Relaxed structures: In2SeS

In In2SeS, every In atom was replaced by Al or Ga. Each began in the structure of In2SeS, and the atoms and the lattice relaxed within its symmetry.

In2SeS (R3m), relaxed in r2SCAN+D3(BJ) (VASP):
{"group": "R3m", "cell": {"a": 3.948, "c": 24.861}, "sites": [["In", "3a", 0, 0, 0.1104], ["In", "3a", 0, 0, 0.9982], ["S", "3a", 0, 0, 0.6197], ["Se", "3a", 0, 0, 0.8294]]}

In2SeS (R3m), relaxed in rev-vdW-DF2 (VASP):
{"group": "R3m", "cell": {"a": 3.977, "c": 24.733}, "sites": [["In", "3a", 0, 0, 0.0024], ["In", "3a", 0, 0, 0.889], ["S", "3a", 0, 0, 0.3821], ["Se", "3a", 0, 0, 0.1688]]}

In2SeS (R3m), relaxed in r2SCAN+rVV10 (VASP):
{"group": "R3m", "cell": {"a": 3.946, "c": 24.838}, "sites": [["In", "3a", 0, 0, 0.1105], ["In", "3a", 0, 0, 0.9982], ["S", "3a", 0, 0, 0.6193], ["Se", "3a", 0, 0, 0.8298]]}

In2SeS (R3m), relaxed in PBEsol+D3 (SIESTA):
{"group": "R3m", "cell": {"a": 3.94, "c": 24.118}, "sites": [["In", "3a", 0, 0, 0.003], ["In", "3a", 0, 0, 0.8884], ["S", "3a", 0, 0, 0.3842], ["Se", "3a", 0, 0, 0.1667]]}

Al2SeS (R3m), relaxed in r2SCAN+D3(BJ) (VASP):
{"group": "R3m", "cell": {"a": 3.647, "c": 24.182}, "sites": [["Al", "3a", 0, 0, 0.8926], ["Al", "3a", 0, 0, 0.9991], ["S", "3a", 0, 0, 0.3737], ["Se", "3a", 0, 0, 0.177]]}

Al2SeS (R3m), relaxed in r2SCAN+rVV10 (VASP):
{"group": "R3m", "cell": {"a": 3.653, "c": 24.233}, "sites": [["Al", "3a", 0, 0, 0.8925], ["Al", "3a", 0, 0, 0.9991], ["S", "3a", 0, 0, 0.3737], ["Se", "3a", 0, 0, 0.1769]]}

Al2SeS (R3m), relaxed in PBEsol+D3 (SIESTA):
{"group": "R3m", "cell": {"a": 3.631, "c": 23.907}, "sites": [["Al", "3a", 0, 0, 0.892], ["Al", "3a", 0, 0, 0.9996], ["S", "3a", 0, 0, 0.3768], ["Se", "3a", 0, 0, 0.1739]]}

Ga2SeS (R3m), relaxed in r2SCAN+rVV10 (VASP):
{"group": "R3m", "cell": {"a": 3.67, "c": 23.773}, "sites": [["Ga", "3a", 0, 0, 0.8944], ["Ga", "3a", 0, 0, 0.9968], ["S", "3a", 0, 0, 0.3737], ["Se", "3a", 0, 0, 0.1774]]}

Ga2SeS (R3m), relaxed in PBEsol+D3 (SIESTA):
{"group": "R3m", "cell": {"a": 3.671, "c": 23.146}, "sites": [["Ga", "3a", 0, 0, 0.002], ["Ga", "3a", 0, 0, 0.1067], ["S", "3a", 0, 0, 0.6228], ["Se", "3a", 0, 0, 0.8262]]}
